Relaxed structures from a DFT study of Pt on Si's site in Si3N4 (P31c)

They can include metastable forms and reference structures, such as a clean host or a free molecule. Learned potentials proposed many of the starting structures, and made any amorphous part.

A periodic cell (N48PtSi35, charge +2), relaxed in r2SCAN:
84
Lattice="3.8763 -6.7139 5.6197 -7.7525 0 5.6197 -3.8763 -6.7139 -5.6197" pbc="T T T"
N -3.881 -6.716 -3.953
N -2.65 -8.824 -2.558
N -6.327 -6.644 -2.603
N -2.625 -4.595 -2.58
N -1.688 -11.101 -1.257
N -5.048 -9.32 -1.27
N -8.798 -6.415 -1.293
N -1.025 -6.399 -1.29
N -1.164 -2.608 -1.268
Si -3.592 -8.39 -1.169
Si -2.56 -5.579 -1.159
N -5.574 -4.421 -1.244
N -3.884 -6.7 -1.134
Si -5.521 -6.147 -1.148
Si -0.138 -7.278 -0.114
Si -1.315 -10.002 0.024
Si -6.201 -9.611 -0.004
Si -8.016 -7.278 -0.019
Si -5.238 -3.264 0.001
Si -2.307 -2.877 -0.003
N -2.632 -8.851 0.212
N -6.382 -6.747 0.2
N -2.662 -4.569 0.23
N -5.581 -9.035 1.534
N -8.792 -7.009 1.524
N -0.835 -6.936 1.474
N -5.044 -4.042 1.549
N -1.713 -2.301 1.542
N -1.144 -10.813 1.552
Si -5.622 -7.322 1.617
N -4.027 -6.605 1.579
Si -1.635 -0.569 1.643
Si 0.332 -11.738 1.657
Si -10.313 -7.828 1.654
Si -3.578 -4.905 1.652
Pt -2.5 -7.711 1.86
N -3.905 -11.198 2.482
N -7.753 -4.455 2.495
N 0.022 -4.423 2.517
Si -4.115 -12.888 2.806
Si -2.306 -10.684 2.815
Si -5.253 -10.164 2.812
Si -7.992 -6.134 2.786
Si -6.194 -3.796 2.829
Si 1.608 -3.787 2.827
Si -9.105 -3.427 2.824
Si -1.35 -3.413 2.813
Si -0.127 -6.081 2.853
N -6.525 -11.31 3.037
N -6.351 -6.697 3.027
N 1.466 -6.668 3.03
N -2.611 -4.609 3.025
N -6.539 -2.117 3.063
N -2.67 -8.992 3.181
N -1.024 -6.429 4.307
N -5.556 -4.401 4.337
N -5.048 -9.349 4.352
N -3.851 -6.736 4.399
Si -5.487 -6.122 4.422
Si -6.44 -12.305 4.456
Si 2.266 -6.126 4.473
Si -2.547 -5.59 4.456
Si -7.445 -1.695 4.478
Si -3.614 -8.438 4.575
N -7.734 -8.966 5.301
N -0.012 -8.953 5.29
N -3.893 -2.249 5.303
Si -6.173 -9.629 5.644
Si -0.213 -7.272 5.62
Si -5.241 -3.279 5.628
N -6.277 -6.747 5.807
N 1.419 -6.729 5.836
N -2.663 -4.588 5.837
N -6.537 -11.304 5.852
N -2.642 -8.837 5.893
N -6.519 -2.121 5.862
N -1.023 -7.024 7.142
N -5.568 -9.022 7.16
N -5.03 -4.089 7.161
Si -2.547 -7.828 7.301
Si -5.485 -7.293 7.26
N -3.863 -6.713 7.252
Si -3.563 -5.012 7.265
N -3.873 -6.709 10.095

A periodic cell (N48PtSi35, charge -2), relaxed in r2SCAN:
84
Lattice="3.8763 -6.7139 5.6197 -7.7525 0 5.6197 -3.8763 -6.7139 -5.6197" pbc="T T T"
N -3.868 -6.734 -3.987
N -2.641 -8.849 -2.55
N -6.317 -6.684 -2.587
N -2.603 -4.634 -2.602
N -5.08 -9.317 -1.296
N -8.808 -6.435 -1.302
N -1.014 -6.404 -1.275
N -1.167 -2.6 -1.301
N -1.663 -11.085 -1.231
N -3.85 -6.756 -1.212
N -5.519 -4.512 -1.168
Si -3.561 -8.446 -1.107
Si -5.484 -6.216 -1.094
Si -2.552 -5.612 -1.144
Si -6.259 -9.639 -0.06
Si -8.046 -7.335 -0.037
Si -0.207 -7.242 0.044
Si -5.24 -3.208 -0.044
Si -2.313 -2.85 -0.03
Si -1.404 -9.947 0.107
N -6.432 -6.863 0.164
N -2.649 -4.515 0.179
N -2.742 -8.901 0.303
N -4.274 -6.313 1.34
N -5.749 -9.105 1.501
N -8.81 -7.045 1.514
N -0.878 -6.917 1.511
N -1.685 -2.297 1.512
Si 0.335 -11.752 1.636
N -1.146 -10.879 1.566
Si -5.57 -7.342 1.603
Si -3.606 -4.848 1.589
N -4.989 -3.82 1.569
Si -1.625 -0.567 1.648
Si -10.326 -7.867 1.669
Pt -3.143 -7.771 2.09
N -3.857 -11.187 2.52
N -7.735 -4.483 2.482
N 0.036 -4.428 2.532
Si -4.085 -12.874 2.814
Si -5.24 -10.161 2.776
Si -7.993 -6.184 2.803
Si -0.165 -6.144 2.76
Si -6.173 -3.786 2.799
Si -9.098 -3.455 2.801
Si -1.334 -3.426 2.792
Si -2.232 -10.648 2.902
Si 1.601 -3.814 2.856
N -6.501 -11.349 2.996
N -6.396 -6.787 3.014
N 1.499 -6.636 3.019
N -2.626 -4.568 2.986
N -6.552 -2.114 3.079
N -2.321 -9.068 3.403
N -3.793 -6.821 4.167
N -5.056 -9.376 4.336
N -0.961 -6.345 4.335
Si -5.493 -6.209 4.346
N -5.575 -4.462 4.312
Si -6.435 -12.303 4.44
Si -2.515 -5.614 4.353
Si -3.527 -8.564 4.483
Si 2.267 -6.096 4.466
Si -7.458 -1.692 4.474
N -3.965 -2.3 5.226
N -7.782 -8.953 5.344
N 0.004 -8.899 5.266
Si -6.213 -9.602 5.619
Si -0.203 -7.225 5.602
Si -5.279 -3.337 5.611
N -6.528 -11.303 5.832
N -6.226 -6.801 5.767
N 1.44 -6.717 5.841
N -2.731 -4.633 5.759
N -2.689 -8.844 5.935
N -6.549 -2.159 5.861
N -1.011 -7.016 7.148
N -5.569 -9.04 7.154
Si -5.491 -7.301 7.246
N -3.857 -6.723 7.219
Si -3.562 -5.026 7.228
N -5.033 -4.102 7.162
Si -2.54 -7.836 7.3
N -3.869 -6.707 10.085

A periodic cell (N48PtSi35, charge -4), relaxed in r2SCAN:
84
Lattice="3.8763 -6.7139 5.6197 -7.7525 0 5.6197 -3.8763 -6.7139 -5.6197" pbc="T T T"
N -3.882 -6.724 -3.977
N -2.734 -8.908 -2.647
N -6.336 -6.696 -2.587
N -2.592 -4.689 -2.534
N -1.624 -11.134 -1.313
N -5.117 -9.327 -1.319
N -8.794 -6.413 -1.29
N -5.555 -4.409 -1.264
N -1.183 -2.595 -1.286
Si -3.589 -8.508 -1.158
N -3.895 -6.792 -1.168
N -0.933 -6.433 -1.241
Si -5.486 -6.14 -1.159
Si -2.469 -5.862 -0.717
Si -1.379 -9.994 -0.008
Si -6.214 -9.614 -0.02
Si -0.143 -7.377 0.035
Si -8.016 -7.278 -0.009
Si -5.247 -3.222 -0.028
Si -2.352 -2.838 -0.029
N -2.751 -9.088 0.12
N -6.406 -6.742 0.179
N -2.759 -4.46 0.234
Pt -2.24 -7.181 1.424
N -1.129 -10.826 1.536
N -5.628 -9.024 1.518
N -8.812 -7.034 1.532
N -5.053 -3.931 1.544
N -1.703 -2.29 1.508
Si -10.343 -7.859 1.645
Si -5.582 -7.278 1.614
N -4.141 -6.504 1.625
Si -1.631 -0.563 1.65
Si 0.345 -11.73 1.711
N -0.272 -7.567 1.717
Si -3.614 -4.942 1.677
N -3.863 -11.179 2.496
N -7.764 -4.456 2.495
N -0.054 -4.517 2.47
Si -4.087 -12.852 2.815
Si -2.281 -10.449 2.804
Si -5.205 -10.13 2.796
Si -0.248 -6.262 2.771
Si -8.022 -6.139 2.823
Si 1.534 -3.889 2.807
Si -6.204 -3.784 2.793
Si -9.163 -3.482 2.828
Si -1.392 -3.442 2.788
N -6.494 -11.317 3.016
N -6.397 -6.705 3.007
N -6.556 -2.105 3.043
N -2.621 -8.853 3.108
N 1.51 -6.596 3.055
N -2.741 -4.462 3.091
N -5.036 -9.336 4.34
N -5.593 -4.403 4.315
Si -3.535 -8.413 4.407
N -3.859 -6.701 4.418
N -1.001 -6.321 4.381
Si -5.488 -6.153 4.378
Si -2.565 -5.576 4.407
Si -7.46 -1.695 4.447
Si -6.433 -12.293 4.457
Si 2.284 -6.111 4.465
N -7.733 -9.041 5.179
N -0.028 -8.871 5.275
N -3.922 -2.252 5.302
Si -6.18 -9.629 5.613
Si -0.227 -7.199 5.624
Si -5.258 -3.299 5.607
N -6.238 -6.781 5.752
N 1.432 -6.708 5.847
N -2.695 -4.584 5.834
N -6.528 -2.128 5.823
N -6.5 -11.326 5.864
N -2.663 -8.799 5.858
N -5.058 -4.11 7.136
N -5.559 -9.053 7.153
N -1.031 -7 7.167
Si -2.576 -7.82 7.262
Si -5.569 -7.302 7.263
N -3.891 -6.715 7.277
Si -3.577 -5.024 7.259
N -3.851 -6.714 10.108

A periodic cell (N48PtSi35, charge -3, atomic moments summing to 0.7 μB), relaxed in r2SCAN:
84
Lattice="3.8763 -6.7139 5.6197 -7.7525 0 5.6197 -3.8763 -6.7139 -5.6197" pbc="T T T"
N -3.883 -6.722 -3.976
N -2.711 -8.885 -2.629
N -6.343 -6.713 -2.586
N -2.617 -4.655 -2.556
N -1.642 -11.109 -1.27
N -5.11 -9.331 -1.323
N -8.792 -6.412 -1.284
N -0.973 -6.387 -1.274
N -5.556 -4.429 -1.253
N -1.177 -2.603 -1.286
Si -3.596 -8.468 -1.171
N -3.897 -6.758 -1.208
Si -5.507 -6.152 -1.156
Si -2.532 -5.683 -1.049
Si -1.392 -9.962 0.025
Si -6.212 -9.619 -0.02
Si -8.017 -7.288 -0.014
Si -5.262 -3.231 -0.029
Si -2.342 -2.862 -0.024
Si -0.211 -7.301 0.058
N -2.774 -9.028 0.152
N -6.404 -6.762 0.18
N -2.725 -4.513 0.201
Pt -2.241 -7.318 1.399
N -1.153 -10.818 1.55
N -5.632 -9.039 1.519
N -8.808 -7.028 1.526
N -5.048 -3.959 1.538
N -1.694 -2.316 1.512
Si -10.334 -7.854 1.642
Si -5.576 -7.297 1.612
N -4.119 -6.555 1.564
Si -3.628 -4.977 1.622
Si 0.311 -11.726 1.675
Si -1.631 -0.584 1.659
N -0.292 -7.463 1.775
N -3.876 -11.196 2.503
N -7.762 -4.457 2.477
N -0.015 -4.509 2.507
Si -4.094 -12.867 2.817
Si -2.304 -10.478 2.833
Si -5.211 -10.135 2.803
Si -7.994 -6.147 2.806
Si 1.567 -3.86 2.826
Si -6.196 -3.79 2.795
Si -9.137 -3.456 2.812
Si -1.375 -3.465 2.788
Si -0.114 -6.225 2.877
N -6.498 -11.321 3.019
N -6.38 -6.704 3.006
N -2.685 -4.564 3.024
N -6.558 -2.112 3.049
N 1.575 -6.594 3.082
N -2.646 -8.9 3.154
N -5.071 -9.33 4.345
N -5.586 -4.404 4.317
Si -3.559 -8.434 4.431
N -3.866 -6.716 4.421
N -0.988 -6.338 4.391
Si -5.493 -6.153 4.391
Si -2.564 -5.603 4.408
Si -6.423 -12.287 4.462
Si 2.313 -6.095 4.505
Si -7.453 -1.696 4.457
N -7.771 -8.984 5.235
N -0.023 -8.9 5.287
N -3.919 -2.259 5.292
Si -6.215 -9.597 5.616
Si -0.219 -7.227 5.64
Si -5.254 -3.302 5.612
N -6.269 -6.748 5.767
N -2.697 -4.592 5.815
N -6.528 -2.136 5.835
N -6.525 -11.301 5.861
N -2.674 -8.815 5.875
N 1.437 -6.724 5.857
N -5.042 -4.099 7.15
N -5.576 -9.039 7.156
N -1.031 -7.017 7.17
Si -2.578 -7.827 7.27
Si -5.559 -7.289 7.254
N -3.886 -6.715 7.269
Si -3.567 -5.024 7.255
N -3.835 -6.71 10.125

A periodic cell (N48PtSi35, charge -1, atomic moments summing to 0.8 μB), relaxed in r2SCAN:
84
Lattice="3.8763 -6.7139 5.6197 -7.7525 0 5.6197 -3.8763 -6.7139 -5.6197" pbc="T T T"
N -3.891 -6.719 -3.966
N -2.642 -8.811 -2.592
N -6.335 -6.734 -2.587
N -2.637 -4.613 -2.576
N -1.62 -11.112 -1.278
N -5.079 -9.288 -1.296
N -8.799 -6.44 -1.288
N -1.024 -6.403 -1.302
N -5.6 -4.418 -1.284
N -1.159 -2.63 -1.268
Si -3.566 -8.424 -1.15
Si -5.517 -6.155 -1.16
N -3.884 -6.719 -1.146
Si -2.563 -5.613 -1.144
Si -0.11 -7.243 -0.096
Si -1.381 -9.972 0.021
Si -6.189 -9.609 -0.005
Si -7.995 -7.283 -0.013
Si -5.248 -3.274 -0.028
Si -2.316 -2.905 -0.006
N -2.703 -8.961 0.17
N -6.371 -6.74 0.209
N -2.683 -4.583 0.223
N -0.683 -6.765 1.407
N -5.623 -9.041 1.533
N -8.8 -7.008 1.509
N -5.047 -4.034 1.526
N -1.706 -2.317 1.519
N -1.169 -10.8 1.559
Si -10.321 -7.832 1.635
Si -5.568 -7.319 1.641
Si -1.635 -0.59 1.641
Si 0.293 -11.732 1.664
N -4.051 -6.617 1.722
Si -3.599 -4.992 1.653
Pt -2.314 -7.624 1.877
N -3.914 -11.305 2.452
N -7.764 -4.466 2.483
N 0.043 -4.382 2.564
Si -4.112 -12.953 2.806
Si -2.385 -10.602 2.787
Si -5.132 -10.118 2.818
Si -7.998 -6.152 2.787
Si -0.099 -6.059 2.822
Si -6.193 -3.812 2.799
Si 1.629 -3.773 2.837
Si -9.12 -3.444 2.823
Si -1.358 -3.414 2.818
N -6.477 -11.303 3.028
N -3.095 -9.052 3.025
N -6.384 -6.712 3.032
N 1.502 -6.649 3.023
N -2.625 -4.583 3.021
N -6.556 -2.133 3.029
N -0.975 -6.385 4.318
N -5.56 -4.405 4.318
Si -6.429 -12.289 4.445
N -5.117 -9.37 4.414
Si -5.458 -6.139 4.389
Si -2.536 -5.605 4.425
Si -3.664 -8.453 4.503
N -3.841 -6.729 4.452
Si 2.292 -6.118 4.461
Si -7.44 -1.704 4.456
N -0.007 -8.962 5.259
N -7.771 -8.947 5.33
N -3.892 -2.252 5.289
Si -0.2 -7.276 5.595
Si -5.23 -3.288 5.614
Si -6.233 -9.623 5.666
N -2.647 -8.835 5.83
N -6.21 -6.783 5.762
N 1.437 -6.741 5.825
N -2.656 -4.591 5.816
N -6.515 -2.132 5.839
N -6.559 -11.312 5.864
N -1.007 -7.091 7.133
N -5.595 -9.024 7.185
Si -5.474 -7.285 7.243
N -5.012 -4.088 7.153
Si -2.555 -7.851 7.253
N -3.843 -6.712 7.267
Si -3.523 -5.004 7.267
N -3.851 -6.72 10.091

A periodic cell (N48PtSi35, charge -1, atomic moments summing to 2.4 μB), relaxed in r2SCAN:
84
Lattice="3.8763 -6.7139 5.6197 -7.7525 0 5.6197 -3.8763 -6.7139 -5.6197" pbc="T T T"
N -3.881 -6.724 -3.975
N -2.65 -8.84 -2.607
N -6.33 -6.696 -2.596
N -2.626 -4.623 -2.587
N -1.605 -11.127 -1.298
N -5.098 -9.294 -1.316
N -8.802 -6.423 -1.3
N -1.033 -6.406 -1.273
N -1.172 -2.617 -1.279
Si -3.575 -8.452 -1.182
N -3.875 -6.748 -1.161
N -5.543 -4.458 -1.233
Si -5.506 -6.178 -1.144
Si -2.573 -5.612 -1.142
Si -1.362 -10.004 0.012
Si -6.201 -9.604 -0.019
Si -8.024 -7.288 -0.024
Si -0.138 -7.256 -0.045
Si -5.252 -3.246 -0.019
Si -2.326 -2.886 -0.014
N -2.731 -9.042 0.129
N -6.409 -6.761 0.189
N -2.691 -4.563 0.215
N -1.152 -10.837 1.546
N -5.609 -9.03 1.528
N -8.81 -7.011 1.513
N -0.722 -6.902 1.488
N -1.699 -2.312 1.514
Si 0.317 -11.739 1.646
Si -10.325 -7.845 1.636
Si -5.617 -7.289 1.628
N -4.153 -6.508 1.613
Si -3.625 -4.934 1.642
N -5.041 -3.956 1.55
Si -1.634 -0.58 1.64
Pt -2.521 -7.68 1.739
N -3.879 -11.203 2.502
N -7.761 -4.469 2.495
N 0.032 -4.421 2.546
Si -4.096 -12.884 2.806
Si -2.286 -10.6 2.846
Si -5.224 -10.15 2.804
Si -8.014 -6.156 2.807
Si -0.121 -6.107 2.83
Si -6.196 -3.796 2.808
Si 1.615 -3.804 2.826
Si -9.117 -3.444 2.814
Si -1.359 -3.43 2.799
N -6.503 -11.315 3.017
N -6.406 -6.732 3.044
N 1.498 -6.665 3.034
N -2.631 -4.589 3.01
N -6.554 -2.121 3.058
N -2.587 -8.996 3.257
N -5.061 -9.336 4.346
N -0.984 -6.374 4.332
N -5.568 -4.417 4.318
Si -6.435 -12.299 4.445
N -3.844 -6.735 4.419
Si -5.473 -6.154 4.392
Si -2.54 -5.601 4.416
Si -3.574 -8.448 4.508
Si 2.289 -6.126 4.461
Si -7.451 -1.705 4.466
N -7.762 -8.958 5.309
N -0.012 -8.933 5.274
N -3.91 -2.258 5.292
Si -6.197 -9.606 5.626
Si -0.209 -7.25 5.607
Si -5.245 -3.3 5.609
N -6.532 -11.301 5.843
N -6.234 -6.772 5.781
N 1.434 -6.729 5.831
N -2.668 -4.587 5.811
N -6.522 -2.139 5.841
N -2.667 -8.838 5.902
N -1.013 -7.029 7.145
N -5.026 -4.1 7.143
N -5.578 -9.03 7.161
Si -3.549 -5.014 7.245
Si -2.547 -7.834 7.289
Si -5.484 -7.292 7.25
N -3.853 -6.711 7.268
N -3.853 -6.721 10.099

A periodic cell (N48PtSi35, charge +1, atomic moments summing to 0.8 μB), relaxed in r2SCAN:
84
Lattice="3.8763 -6.7139 5.6197 -7.7525 0 5.6197 -3.8763 -6.7139 -5.6197" pbc="T T T"
N -3.887 -6.716 -3.963
N -2.656 -8.827 -2.591
N -6.331 -6.673 -2.599
N -2.634 -4.6 -2.579
N -1.673 -11.107 -1.275
N -5.041 -9.323 -1.276
N -8.793 -6.419 -1.296
N -1.029 -6.402 -1.295
N -5.576 -4.421 -1.254
N -1.165 -2.619 -1.268
Si -3.574 -8.394 -1.182
Si -5.52 -6.15 -1.152
Si -2.566 -5.591 -1.155
N -3.886 -6.706 -1.142
Si -0.114 -7.283 -0.135
Si -1.32 -9.993 0.002
Si -6.19 -9.611 -0.005
Si -8.004 -7.279 -0.02
Si -5.243 -3.268 -0.004
Si -2.312 -2.893 0
N -2.598 -8.845 0.151
N -6.374 -6.746 0.207
N -2.673 -4.583 0.234
N -0.759 -6.941 1.444
N -1.152 -10.796 1.549
N -5.594 -9.04 1.538
N -8.798 -7.007 1.513
N -5.048 -4.044 1.543
N -1.709 -2.309 1.534
Si -10.319 -7.83 1.636
Si -5.606 -7.319 1.638
Si -1.637 -0.577 1.641
Si 0.316 -11.735 1.657
N -4.049 -6.62 1.68
Si -3.596 -4.952 1.658
Pt -2.41 -7.697 1.83
N -3.902 -11.205 2.48
N -7.76 -4.458 2.489
N 0.026 -4.425 2.508
Si -4.108 -12.891 2.801
Si -2.318 -10.633 2.818
Si -5.246 -10.163 2.815
Si -8.002 -6.139 2.785
Si -0.112 -6.086 2.835
Si -6.197 -3.801 2.815
Si 1.61 -3.788 2.815
Si -9.113 -3.434 2.822
Si -1.349 -3.421 2.811
N -6.519 -11.317 3.034
N -6.38 -6.71 3.04
N 1.481 -6.67 3.027
N -2.613 -4.606 3.02
N -6.546 -2.122 3.05
N -2.741 -8.973 3.177
N -1.011 -6.423 4.295
N -5.558 -4.399 4.325
N -5.062 -9.356 4.361
N -3.856 -6.727 4.434
Si -5.48 -6.123 4.409
Si -2.546 -5.596 4.443
Si -6.436 -12.31 4.455
Si 2.274 -6.126 4.467
Si -7.446 -1.703 4.467
Si -3.629 -8.433 4.559
N -7.724 -8.972 5.278
N -0.01 -8.958 5.285
N -3.886 -2.249 5.295
Si -6.179 -9.635 5.642
Si -0.21 -7.275 5.607
Si -5.234 -3.279 5.615
N -6.255 -6.751 5.792
N 1.422 -6.731 5.83
N -2.653 -4.591 5.83
N -6.514 -2.124 5.845
N -6.541 -11.312 5.854
N -2.645 -8.836 5.881
N -1.019 -7.029 7.135
N -5.023 -4.09 7.148
N -5.576 -9.025 7.162
Si -2.547 -7.832 7.289
Si -5.481 -7.292 7.25
N -3.857 -6.714 7.26
Si -3.554 -5.014 7.257
N -3.867 -6.717 10.093

A periodic cell (N48PtSi35, charge -2), relaxed in r2SCAN:
84
Lattice="3.8763 -6.7139 5.6197 -7.7525 0 5.6197 -3.8763 -6.7139 -5.6197" pbc="T T T"
N -3.888 -6.693 -4.034
N -2.849 -8.806 -2.714
N -6.357 -6.714 -2.578
N -2.588 -4.613 -2.608
N -5.011 -9.339 -1.251
N -8.785 -6.403 -1.264
N -1.032 -6.367 -1.269
N -1.142 -2.655 -1.274
Si -3.564 -8.347 -1.198
N -3.923 -6.64 -1.215
Si -5.541 -6.098 -1.165
Si -2.572 -5.571 -1.18
N -5.681 -4.38 -1.193
Pt -1.455 -10.079 -0.542
Si -6.164 -9.602 0.006
Si -7.966 -7.26 -0.001
Si -0.274 -7.219 0.047
Si -5.254 -3.269 0.026
Si -2.304 -2.894 0.014
N -2.598 -8.525 0.161
N -6.33 -6.731 0.233
N -2.669 -4.576 0.224
N -8.778 -7.038 1.532
N -1.681 -2.326 1.544
N -5.583 -9.025 1.551
Si -10.344 -7.808 1.583
N -1.061 -6.919 1.572
N -5.018 -4.078 1.551
Si 0.259 -11.689 1.652
N -1.136 -10.851 1.735
Si -2.55 -7.786 1.653
Si -5.507 -7.285 1.656
N -3.898 -6.678 1.688
Si -3.548 -4.998 1.658
Si -1.625 -0.578 1.658
N -3.882 -11.181 2.511
N -7.728 -4.495 2.489
N 0.046 -4.497 2.538
Si -4.107 -12.861 2.823
Si -2.291 -10.516 2.826
Si -5.23 -10.161 2.822
Si -7.985 -6.175 2.821
Si -6.168 -3.843 2.804
Si 1.624 -3.77 2.833
Si -9.085 -3.465 2.791
Si -1.289 -3.446 2.824
Si -0.2 -6.181 2.851
N -6.504 -11.333 3.033
N -2.692 -8.821 3.028
N 1.312 -7.005 3.04
N -6.337 -6.696 3.045
N -2.61 -4.587 3.043
N -6.532 -2.163 3.005
N 2.323 -4.869 3.942
N -5.035 -9.337 4.345
N -5.551 -4.396 4.337
N -1.033 -6.404 4.38
Si 2.251 -6.441 4.387
Si -7.398 -1.775 4.441
Si -6.467 -12.321 4.467
Si -3.574 -8.409 4.451
N -3.886 -6.704 4.479
Si -5.519 -6.132 4.472
Si -2.56 -5.583 4.467
N -0.014 -8.971 5.326
N -7.676 -8.825 5.348
N -3.845 -2.222 5.264
Si -6.195 -9.617 5.625
Si -0.243 -7.286 5.642
Si -5.185 -3.256 5.597
N -6.534 -11.303 5.845
N -2.633 -8.794 5.843
N 1.416 -6.817 5.836
N -6.466 -2.126 5.805
N -6.347 -6.68 5.871
N -2.679 -4.574 5.852
N -5.476 -9.067 7.116
N -5.004 -4.011 7.122
Si -5.538 -7.344 7.247
N -1.045 -7.012 7.171
Si -2.584 -7.82 7.27
N -3.915 -6.705 7.288
Si -3.599 -4.995 7.286
N -3.831 -6.827 10.072

A periodic cell (N96PtSi71), relaxed in r2SCAN:
168
Lattice="0 13.4278 0 11.6288 6.7139 0 -3.8763 6.7139 -11.2395" pbc="T T T"
Si 3.642 12.855 -11.236
Si 7.561 19.816 -11.211
Si 2.52 23.567 -11.238
Si 5.444 23.969 -11.235
N -2.884 8.975 -11.093
N 5.215 18.135 -11.08
N 1.253 11.316 -11.021
N 5.294 13.319 -11.017
N -2.415 13.585 -10.961
N 1.211 15.575 -11.022
N -2.62 18.02 -11.027
N 1.428 20.128 -11.021
N 5.071 22.282 -11.023
N 2.714 9.325 -9.703
N -1.662 11.15 -9.709
N 2.845 13.115 -9.703
N -1.145 16.072 -9.707
N 2.189 17.83 -9.707
N -1.032 19.85 -9.713
N 6.747 19.888 -9.686
N 6.067 24.522 -9.699
Si 1.318 12.306 -9.593
Si 6.117 12.831 -9.582
Si -1.616 12.903 -9.582
N 0.017 13.443 -9.584
N 7.767 13.385 -9.6
Si 0.32 15.146 -9.596
N 6.467 15.764 -9.597
Si -2.545 19 -9.599
Si 5.233 19.018 -9.621
Si 2.258 19.564 -9.6
N 3.891 20.133 -9.598
Si 4.191 21.836 -9.597
Si 8.012 15.083 -9.549
N -0.002 8.956 -8.757
N 3.827 15.651 -8.711
N 7.766 22.391 -8.724
Si -0.218 7.266 -8.432
Si 1.572 9.604 -8.431
Si -1.345 9.997 -8.436
Si 3.645 13.96 -8.416
Si -2.289 16.326 -8.426
Si 5.394 16.286 -8.412
Si 2.501 16.704 -8.422
Si 7.543 20.714 -8.399
Si 6.402 23.409 -8.421
N -2.617 8.824 -8.235
N 1.202 11.29 -8.211
N 5.276 13.404 -8.19
N -2.448 13.456 -8.191
N 1.22 15.556 -8.196
N -2.652 18.008 -8.204
N 5.093 17.996 -8.232
N 1.426 20.167 -8.215
N 5.123 22.252 -8.211
N -1.026 7.027 -6.9
N 2.179 9.028 -6.898
N -1.165 10.807 -6.905
N 6.595 10.809 -6.893
N 2.83 13.724 -6.887
N -1.681 15.747 -6.894
N 6.021 15.73 -6.871
N 2.709 17.537 -6.9
N 6.723 20.448 -6.888
Si 2.245 7.293 -6.786
Si 0.309 11.727 -6.787
Si 8.065 11.731 -6.791
N -0.004 13.428 -6.776
N 7.744 13.433 -6.797
Si -1.628 14.015 -6.773
Si 6.105 13.998 -6.781
Si 9.067 14.548 -6.794
Si 1.309 14.554 -6.781
Si 4.192 18.442 -6.808
N 3.876 20.142 -6.789
Si 5.191 21.265 -6.786
N 3.871 11.19 -5.932
N 0 17.912 -5.924
N 7.745 17.895 -5.938
Si -0.225 6.171 -5.615
Si 2.523 10.155 -5.623
Si 5.445 10.54 -5.619
Si 3.646 12.875 -5.613
Si -1.353 16.877 -5.621
Si 6.388 16.863 -5.62
Si 9.318 17.245 -5.629
Si 1.57 17.259 -5.621
Si 7.524 19.582 -5.621
N 1.419 6.698 -5.396
N 5.079 8.852 -5.404
N 1.242 11.315 -5.403
N 9.002 11.326 -5.412
N 5.289 13.4 -5.391
N 1.203 15.571 -5.397
N 8.953 15.559 -5.415
N 5.11 18.023 -5.414
N 9.166 20.113 -5.406
N -1.179 2.613 -4.101
N -1.029 6.417 -4.079
N 2.718 9.335 -4.095
N 6.054 11.114 -4.086
N 2.836 13.125 -4.08
N 6.587 16.043 -4.089
N 2.185 17.833 -4.085
N 9.953 17.813 -4.11
N 6.707 19.825 -4.101
Si 2.243 6.141 -3.971
N 3.871 6.715 -3.975
Si 4.19 8.417 -3.979
Si 1.305 12.31 -3.981
Si 9.067 12.302 -3.981
Si 6.114 12.845 -3.971
N -0.015 13.428 -3.973
N 7.747 13.426 -3.978
Si 0.29 15.131 -3.986
Si 8.059 15.128 -3.989
Si 5.184 19.017 -3.996
Si 9.988 19.541 -3.994
N 7.712 8.922 -3.198
N 0.01 8.967 -3.144
N 3.876 15.662 -3.144
Si 7.513 7.241 -2.822
Si -0.212 7.288 -2.818
Si 1.579 9.62 -2.823
Si 9.274 9.563 -2.836
Si 6.398 9.979 -2.819
Si 3.643 13.984 -2.806
Si 5.448 16.316 -2.816
Si 2.533 16.695 -2.83
Si 10.278 16.701 -2.821
N 1.43 6.747 -2.576
N 5.11 8.831 -2.587
N 1.208 11.301 -2.595
N 8.952 11.262 -2.622
N 5.281 13.444 -2.586
N 1.228 15.56 -2.605
N 8.987 15.558 -2.609
N 5.103 18.007 -2.608
N 9.128 20.065 -2.612
N 2.788 4.061 -1.29
N 6.722 7.013 -1.276
N 9.715 8.846 -1.335
N 2.213 9.054 -1.3
N 6.616 10.795 -1.282
N 2.825 13.785 -1.253
N 10.61 13.838 -1.28
N 6.051 15.736 -1.281
N 10.469 17.512 -1.28
Si 4.232 5.022 -1.183
N 3.889 6.714 -1.164
Si 9.942 7.191 -1.185
Si 2.274 7.33 -1.167
Si 5.202 7.844 -1.165
Si 0.316 11.713 -1.166
Si 8.101 11.718 -1.182
N -0.019 13.41 -1.164
N 7.752 13.428 -1.19
Si 6.124 14.001 -1.173
Si 1.262 14.558 -1.199
Si 9.044 14.575 -1.181
N 0.231 4.791 -0.427
N 3.888 11.209 -0.323
N 7.74 17.884 -0.316
Pt 10.648 10.12 -0.086
Si 1.668 3.911 -0.016
Si 2.545 10.165 -0.009
Si 5.463 10.548 -0.009
Si 3.658 12.894 -0.001
